Relaxed structures: Y2Hf2O7

One point defect at a time was put into Y2Hf2O7: O vacancy (2-fold site); O vacancy (4-fold site); Hf vacancy. The perfect cell has 33 atoms. Its lattice was held, and the atoms relaxed.

A neutral O vacancy (2-fold site) in Y2Hf2O7 (C2/m), 33-atom cell, relaxed in PBEsol:
{"group": "C2/m", "cell": {"a": 13.952, "b": 9.419, "c": 8.032, "beta": 93.76}, "sites": [["Hf", "4i", 0.0474, 0, 0.195], ["Hf", "4i", 0.1093, 0.5, 0.1254], ["Hf", "4i", 0.2145, 0.5, 0.5253], ["O", "4i", 0.0688, 0.5, 0.362], ["O", "4i", 0.0961, 0, 0.9617], ["O", "4i", 0.1683, 0, 0.3299], ["O", "4i", 0.2343, 0, 0.7035], ["O", "8j", 0.0115, 0.1722, 0.72], ["O", "8j", 0.1561, 0.3257, 0.6072], ["O", "8j", 0.1736, 0.3314, 0.0502], ["Y", "4h", 0, 0.3088, 0.5], ["Y", "8j", 0.1672, 0.1901, 0.8299]]}

A neutral O vacancy (4-fold site) in Y2Hf2O7 (C2/m), 33-atom cell, relaxed in PBEsol:
32
Lattice="-5.9038 0 -5.4464 -4.3833 4.7097 5.4266 4.3833 4.7097 -5.4266" pbc="T T T"
Hf -0.128 4.71 -8.71
O -1.938 4.71 -8.017
Hf -3.843 4.71 -7.617
O -3.891 3.069 -6.544
O -3.891 6.351 -6.544
Y -2.478 1.806 -5.444
Y -2.478 7.613 -5.444
O -4.507 1.638 -4.352
O -4.507 7.782 -4.352
O -1.067 3.067 -4.342
O -1.067 6.352 -4.342
O -5.758 4.71 -3.992
O 1.116 4.71 -3.978
Hf -1.084 4.71 -3.273
O -2.944 4.71 -2.721
Hf -4.81 4.71 -2.189
O -7.009 4.71 -1.487
O -0.141 4.71 -1.474
O -1.429 1.602 -1.082
O -4.833 3.093 -1.086
O -4.833 6.327 -1.086
O -1.429 7.817 -1.082
Y -3.44 1.832 0.008
Y -0.005 2.903 -0.011
Y -0.005 6.517 -0.011
Y -3.44 7.587 0.008
O -2.012 3.07 1.085
O -2.012 6.349 1.085
O -6.731 4.71 1.438
Hf -2.038 4.71 2.161
O -3.917 4.71 2.644
Hf -5.772 4.71 3.231

A neutral Hf vacancy in Y2Hf2O7 (C2/m), 33-atom cell, spin-polarized, relaxed in PBEsol:
32
Lattice="-5.9038 0 -5.4464 -4.3833 4.7097 5.4266 4.3833 4.7097 -5.4266" pbc="T T T"
Hf 0.009 4.71 -8.695
O -1.977 4.71 -8.386
Hf -3.775 4.71 -7.675
O 0.603 4.71 -6.802
O -3.811 3.078 -6.569
O -3.811 6.341 -6.569
Y -5.798 2.91 -5.491
Y -5.798 6.51 -5.491
Y -2.463 1.791 -5.387
Y -2.463 7.628 -5.387
O -4.472 1.738 -4.251
O -1.081 3.111 -4.328
O -1.081 6.308 -4.328
O -4.472 7.681 -4.251
O -5.813 4.71 -4.012
O 1.088 4.71 -3.961
Hf -1.092 4.71 -3.191
O -3.001 4.71 -2.814
Hf -4.822 4.71 -2.197
O -7.008 4.71 -1.563
O -0.03 4.71 -1.449
O -1.632 2.236 -1.186
O -1.632 7.183 -1.186
O -4.865 3.12 -1.072
O -4.865 6.299 -1.072
Y -3.521 1.734 -0.06
Y -3.521 7.685 -0.06
O -2.073 3.051 1.019
O -2.073 6.369 1.019
O -6.864 4.71 1.27
Hf -1.991 4.71 2.071
O -3.444 4.71 3.486
